Crystal record: Ag6Al5GaO12 (P-31m)

Ag6Al5GaO12 was modelled from AgInO2 (P63/mmc) by replacing 83.3% of the In by Al in an ordered pattern, then replacing In by Ga.

How was it computed?
VASP relaxed the cell in PBEsol, with PBE PAW potentials (O, Al, Ga_d, Ag), a 520 eV cutoff, Gaussian smearing of 0.02 eV. That geometry also served for the hybrid HSE06@PBE (GPAW) and r2SCAN (VASP). A copy was also relaxed with the machine-learned potential MACE-MPA-0.

Computing times, on virtual CPUs of a shared server
Method | k-points | One run
PBEsol (VASP) | 5×5×2 | not given
r2SCAN (VASP) | 5×5×2 | not given
HSE06@PBE (GPAW) | 3×3×1 | 2.8 min on 6 CPUs
MACE-MPA-0 | n/a | 1 s on 1 CPU
One run is the wall time to compute the 24-atom cell from scratch, at fixed geometry with those k-points, plus any analysis of its bands, orbitals and charges, which differs between methods.

Where are the atoms?
The crystal is trigonal, P-31m (No. 162), with a = 5.022 Å, c = 12.209 Å. Its sites are O 6k (0, 0.3442, 0.4197), 6k (0, 0.3332, 0.0780); Ag 6k (0, 0.3342, 0.2490); Al 2c (1/3, 2/3, 0), 1a (0, 0, 0), 2d (1/3, 2/3, 1/2); Ga 1b (0, 0, 1/2). Al has 6 O at 1.92 to 1.93 Å; Ga has 6 O at 1.99 Å.

What does the calculation predict?
Band gap (eV): PBEsol gives 1.45, HSE06@PBE gives 2.73, r2SCAN gives 1.86
Formation energy (eV/atom): PBEsol gives −1.937, MACE-MPA-0 gives −1.972
Volume per atom (Å³): PBEsol gives 11.11, MACE-MPA-0 gives 11.68
Bulk modulus (GPa): MACE-MPA-0 gives 155
Harmonic-mean electron mass (m_e): PBEsol gives 0.469, r2SCAN gives 0.488

In PBEsol the gap is indirect; the valence edge is mainly Ag d and O p.

What is known of its stability?
At 0 K, MACE-MPA-0 finds no imaginary vibration at the zone centre.